Relaxed structures: Co2PtNi2

The outermost plane of Co on both faces of a (10-11) film of Co2PtNi2 was replaced by Mn, Fe or Pd. The film has 20 atoms in its cell. They relaxed, at the in-plane lattice that an earlier step gave it.

A (10-11) film of Co2PtNi2, about 9 Å thick (on the ordered crystal's own axes), spin-polarized, relaxed in PBEsol:
20
Lattice="2.5661 0 0 -1.283 10.2468 0 0 0 21.461" pbc="T T F"
Co 0 2.247 6.802
Pt 1.283 0.097 7.232
Ni 1.283 6.203 7.297
Ni 0 4.305 7.969
Co 1.283 8.296 8.324
Co 1.283 2.422 8.78
Ni 0 6.424 9.296
Pt 0 0.303 9.58
Ni 1.283 4.457 10.085
Co 0 8.475 10.491
Co 0 2.583 10.97
Ni 1.283 6.601 11.376
Pt 1.283 0.508 11.881
Ni 0 4.634 12.165
Co 1.283 8.636 12.681
Co 1.283 2.762 13.137
Ni 0 6.753 13.492
Pt 0 0.714 14.229
Ni 1.283 4.855 14.164
Co 0 8.811 14.659

A (10-11) film of Co2PtNi2, about 9 Å thick (on the ordered crystal's own axes), with Mn for the outermost Co, spin-polarized, relaxed in PBEsol:
20
Lattice="2.5661 0 0 -1.283 10.2468 0 0 0 20.8578" pbc="T T F"
Mn 0 2.283 6.344
Pt 1.283 0.095 6.929
Ni 1.283 6.198 6.994
Ni 0 4.306 7.695
Co 1.283 8.285 8.026
Co 1.283 2.407 8.486
Ni 0 6.433 8.994
Pt 0 0.288 9.271
Ni 1.283 4.463 9.787
Co 0 8.47 10.216
Co 0 2.588 10.642
Ni 1.283 6.595 11.071
Pt 1.283 0.523 11.586
Ni 0 4.625 11.864
Co 1.283 8.651 12.372
Co 1.283 2.773 12.832
Ni 0 6.752 13.163
Pt 0 0.717 13.929
Ni 1.283 4.86 13.864
Mn 0 8.775 14.514

A (10-11) film of Co2PtNi2, about 9 Å thick (on the ordered crystal's own axes), with Fe for the outermost Co, spin-polarized, relaxed in PBEsol:
20
Lattice="2.5661 0 0 -1.283 10.2468 0 0 0 20.8578" pbc="T T F"
Fe 0 2.264 6.468
Pt 1.283 0.077 6.928
Ni 1.283 6.2 6.993
Ni 0 4.304 7.671
Co 1.283 8.29 8.022
Co 1.283 2.412 8.476
Ni 0 6.428 8.995
Pt 0 0.294 9.276
Ni 1.283 4.459 9.783
Co 0 8.47 10.198
Co 0 2.588 10.66
Ni 1.283 6.599 11.075
Pt 1.283 0.517 11.582
Ni 0 4.63 11.863
Co 1.283 8.646 12.382
Co 1.283 2.768 12.836
Ni 0 6.754 13.187
Pt 0 0.734 13.93
Ni 1.283 4.858 13.865
Fe 0 8.794 14.39

A (10-11) film of Co2PtNi2, about 9 Å thick (on the ordered crystal's own axes), with Pd for the outermost Co, spin-polarized, relaxed in PBEsol:
20
Lattice="2.5661 0 0 -1.283 10.2468 0 0 0 20.8578" pbc="T T F"
Pd 0 2.263 6.271
Pt 0 10.218 6.942
Ni 1.283 6.215 6.983
Ni 0 4.334 7.715
Co 1.283 8.284 8.034
Co 1.283 2.441 8.496
Ni 0 6.42 8.988
Pt 0 0.313 9.272
Ni 1.283 4.459 9.803
Co 0 8.476 10.213
Co 0 2.582 10.644
Ni 1.283 6.599 11.055
Pt 1.283 0.498 11.586
Ni 0 4.638 11.87
Co 1.283 8.617 12.362
Co 1.283 2.774 12.823
Ni 0 6.724 13.143
Pt 0 0.84 13.916
Ni 1.283 4.843 13.875
Pd 0 8.795 14.587
